Relaxed structures: BiAlO3

In BiAlO3, every Bi atom was replaced by Sc, Sb or La. Each began in the structure of BiAlO3, and the atoms and the lattice relaxed within its symmetry.

BiAlO3 (R3c), relaxed in vdW-DF3-opt2 (Quantum ESPRESSO):
{"group": "R3c", "cell": {"a": 5.392, "c": 13.307}, "sites": [["Al", "6a", 0, 0, 0.2786], ["Bi", "6a", 0, 0, 0.0074], ["O", "18b", 0.0102, 0.4579, 0.0392]]}

ScAlO3 (R3c), relaxed in vdW-DF3-opt2 (Quantum ESPRESSO):
{"group": "R3c", "cell": {"a": 5.088, "c": 13.224}, "sites": [["Al", "6a", 0, 0, 0.2205], ["O", "18b", 0.0605, 0.3481, 0.2907], ["Sc", "6a", 0, 0, 0.0038]]}

ScAlO3 (R3c), relaxed in r2SCAN+D3(BJ) (our DFT code):
{"group": "R3c", "cell": {"a": 5.056, "c": 13.083}, "sites": [["Al", "6a", 0, 0, 0.2798], ["O", "18b", 0.0137, 0.3963, 0.0421], ["Sc", "6a", 0, 0, 0.4973]]}

SbAlO3 (R3m), relaxed in r2SCAN (our DFT code):
{"group": "R3m", "cell": {"a": 5.397, "c": 6.789}, "sites": [["Al", "3a", 0, 0, 0.5538], ["O", "9b", 0.1752, 0.3504, 0.4275], ["Sb", "3a", 0, 0, 0.9709]]}

SbAlO3 (R3m), relaxed in r2SCAN+D3(BJ) (our DFT code):
{"group": "R3m", "cell": {"a": 5.374, "c": 6.744}, "sites": [["Al", "3a", 0, 0, 0.5542], ["O", "9b", 0.1752, 0.3505, 0.4267], ["Sb", "3a", 0, 0, 0.973]]}
